Relaxed structures: CdZnSSe

In CdZnSSe, every Zn atom was replaced by Be or Mg. Each began in the structure of CdZnSSe, and the atoms and the lattice relaxed within its symmetry.

CdZnSSe (P3m1), relaxed in PBEsol (VASP):
{"group": "P3m1", "cell": {"a": 4.047, "c": 6.65}, "sites": [["Cd", "1b", "1/3", "2/3", 0.4947], ["S", "1a", 0, 0, 0.3577], ["Se", "1b", "1/3", "2/3", 0.8901], ["Zn", "1a", 0, 0, 0.0093]]}

CdZnSSe (P3m1), relaxed in LDA (GPAW):
{"group": "P3m1", "cell": {"a": 3.988, "c": 6.563}, "sites": [["Cd", "1b", "1/3", "2/3", 0.4952], ["S", "1a", 0, 0, 0.3575], ["Se", "1b", "1/3", "2/3", 0.8898], ["Zn", "1a", 0, 0, 0.0091]]}

CdBeSSe (P3m1), relaxed in PBEsol (VASP):
{"group": "P3m1", "cell": {"a": 3.843, "c": 6.46}, "sites": [["Be", "1a", 0, 0, 0.012], ["Cd", "1b", "1/3", "2/3", 0.5037], ["S", "1a", 0, 0, 0.3313], ["Se", "1b", "1/3", "2/3", 0.9047]]}

CdBeSSe (P3m1), relaxed in LDA (GPAW):
{"group": "P3m1", "cell": {"a": 3.8, "c": 6.385}, "sites": [["Be", "1a", 0, 0, 0.0114], ["Cd", "1b", "1/3", "2/3", 0.5038], ["S", "1a", 0, 0, 0.3326], ["Se", "1b", "1/3", "2/3", 0.904]]}

CdMgSSe (P3m1), relaxed in PBEsol (VASP):
{"group": "P3m1", "cell": {"a": 4.173, "c": 6.737}, "sites": [["Cd", "1b", "1/3", "2/3", 0.4909], ["Mg", "1a", 0, 0, 0.0078], ["S", "1a", 0, 0, 0.3708], ["Se", "1b", "1/3", "2/3", 0.8822]]}
